Crystal record: HgSnNP (P3m1)

The starting structure is that of InN (P6_3mc), with In replaced by equal parts of Hg and Sn and half of the N replaced by P in one ordered arrangement.

PBE: plane-wave DFT (VASP), gave the structure
PET-MAD-S 1.6: machine-learned potential, relaxed for itself

Computing times, on virtual CPUs of a shared server
Method | k-points | One run
PBE (VASP) | 9×9×5 | 50 s on 1 CPU
HSEsol (VASP) | 5×5×3 | 4.4 min on 2 CPUs
PET-MAD-S 1.6 | n/a | under 1 s on 1 CPU
One run is the wall time to compute the 4-atom cell from scratch, at fixed geometry with those k-points, plus any analysis of its bands, orbitals and charges, which differs between methods.

The formation energy's elemental references include orthorhombic P.

The crystal is trigonal (P3m1). Its primitive cell in extended XYZ format, in Å:
4
Lattice="3.9331 0 0 -1.9665 3.4062 0 0 0 6.538" pbc="T T T"
N 0 0 5.675
P 1.967 1.135 2.433
Sn 0 0 3.618
Hg 1.967 1.135 6.319

Sn has 1 N at 2.06 and 3 P at 2.56 Å; Hg has 3 N at 2.36 and 1 P at 2.65 Å.

Property | Method and value
Formation energy (eV/atom) | PBE gives 0.491, PET-MAD-S 1.6 gives 0.450
Volume per atom (Å³) | PBE gives 21.90, PET-MAD-S 1.6 gives 21.06
Bulk modulus (GPa) | PBE gives 64, PET-MAD-S 1.6 gives 71
Highest TO phonon at Γ (cm⁻¹) | PBE gives 545, PET-MAD-S 1.6 gives 592

It has no band gap in PBE.

At 0 K, PBE finds no imaginary vibration at the zone centre. In PBE it is unstable against its elements.